Relaxed structures: SrMg2InSn

In SrMg2InSn, every Sn atom was replaced by Al, Zn or Ge. Each began in the structure of SrMg2InSn, and the atoms and the lattice relaxed within its symmetry.

SrMg2InSn (I4mm), relaxed in LDA (VASP):
{"group": "I4mm", "cell": {"a": 4.606, "c": 12.419}, "sites": [["In", "2a", 0, 0, 0.6144], ["Mg", "4b", 0, 0.5, 0.2505], ["Sn", "2a", 0, 0, 0.3905], ["Sr", "2a", 0, 0, 0.9986]]}

SrMg2InSn (I4mm), relaxed in SCAN (VASP):
{"group": "I4mm", "cell": {"a": 4.684, "c": 12.535}, "sites": [["In", "2a", 0, 0, 0.6148], ["Mg", "4b", 0, 0.5, 0.2511], ["Sn", "2a", 0, 0, 0.3894], ["Sr", "2a", 0, 0, 0.9983]]}

SrMg2InAl (I4mm), relaxed in PBEsol (our DFT code):
{"group": "I4mm", "cell": {"a": 4.587, "c": 12.456}, "sites": [["Al", "2a", 0, 0, 0.3916], ["In", "2a", 0, 0, 0.607], ["Mg", "4b", 0, 0.5, 0.2547], ["Sr", "2a", 0, 0, 0.9965]]}

SrMg2InAl (I4mm), relaxed in LDA (VASP):
{"group": "I4mm", "cell": {"a": 4.534, "c": 12.292}, "sites": [["Al", "2a", 0, 0, 0.3918], ["In", "2a", 0, 0, 0.6075], ["Mg", "4b", 0, 0.5, 0.2541], ["Sr", "2a", 0, 0, 0.9971]]}

SrMg2InAl (I4mm), relaxed in SCAN (VASP):
{"group": "I4mm", "cell": {"a": 4.633, "c": 12.344}, "sites": [["Al", "2a", 0, 0, 0.3897], ["In", "2a", 0, 0, 0.6078], ["Mg", "4b", 0, 0.5, 0.2552], ["Sr", "2a", 0, 0, 0.9968]]}

SrMg2InZn (I4mm), relaxed in PBEsol (our DFT code):
{"group": "I4mm", "cell": {"a": 4.507, "c": 12.477}, "sites": [["In", "2a", 0, 0, 0.6041], ["Mg", "4b", 0, 0.5, 0.2574], ["Sr", "2a", 0, 0, 0.9956], ["Zn", "2a", 0, 0, 0.3899]]}

SrMg2InZn (I4mm), relaxed in LDA (VASP):
{"group": "I4mm", "cell": {"a": 4.448, "c": 12.283}, "sites": [["In", "2a", 0, 0, 0.6042], ["Mg", "4b", 0, 0.5, 0.2576], ["Sr", "2a", 0, 0, 0.9957], ["Zn", "2a", 0, 0, 0.3896]]}

SrMg2InZn (I4mm), relaxed in SCAN (VASP):
{"group": "I4mm", "cell": {"a": 4.557, "c": 12.35}, "sites": [["In", "2a", 0, 0, 0.6055], ["Mg", "4b", 0, 0.5, 0.257], ["Sr", "2a", 0, 0, 0.9973], ["Zn", "2a", 0, 0, 0.3877]]}

SrMg2InGe (I4mm), relaxed in LDA (VASP):
{"group": "I4mm", "cell": {"a": 4.481, "c": 12.012}, "sites": [["Ge", "2a", 0, 0, 0.3883], ["In", "2a", 0, 0, 0.6089], ["Mg", "4b", 0, 0.5, 0.257], ["Sr", "2a", 0, 0, 0.9934]]}

SrMg2InGe (I4mm), relaxed in SCAN (VASP):
{"group": "I4mm", "cell": {"a": 4.553, "c": 12.151}, "sites": [["Ge", "2a", 0, 0, 0.3872], ["In", "2a", 0, 0, 0.609], ["Mg", "4b", 0, 0.5, 0.2574], ["Sr", "2a", 0, 0, 0.9936]]}

SrMg2InZn (I4mm), held on the lattice of SrMg2InSn, relaxed in r2SCAN (our DFT code):
{"group": "I4mm", "cell": {"a": 4.709, "c": 12.599}, "sites": [["In", "2a", 0, 0, 0.6059], ["Mg", "4b", 0, 0.5, 0.2564], ["Sr", "2a", 0, 0, 0.9975], ["Zn", "2a", 0, 0, 0.3883]]}

SrMg2InZn (I4mm), held on the lattice of SrMg2InSn, relaxed in PBEsol (our DFT code):
{"group": "I4mm", "cell": {"a": 4.66, "c": 12.565}, "sites": [["In", "2a", 0, 0, 0.6047], ["Mg", "4b", 0, 0.5, 0.257], ["Sr", "2a", 0, 0, 0.997], ["Zn", "2a", 0, 0, 0.3888]]}

SrMg2InZn (I4mm), held on the lattice of SrMg2InSn, relaxed in LDA (VASP):
{"group": "I4mm", "cell": {"a": 4.607, "c": 12.42}, "sites": [["In", "2a", 0, 0, 0.6047], ["Mg", "4b", 0, 0.5, 0.2571], ["Sr", "2a", 0, 0, 0.997], ["Zn", "2a", 0, 0, 0.3886]]}

SrMg2InZn (I4mm), held on the lattice of SrMg2InSn, relaxed in SCAN (VASP):
{"group": "I4mm", "cell": {"a": 4.685, "c": 12.532}, "sites": [["In", "2a", 0, 0, 0.6057], ["Mg", "4b", 0, 0.5, 0.2565], ["Sr", "2a", 0, 0, 0.9979], ["Zn", "2a", 0, 0, 0.3879]]}
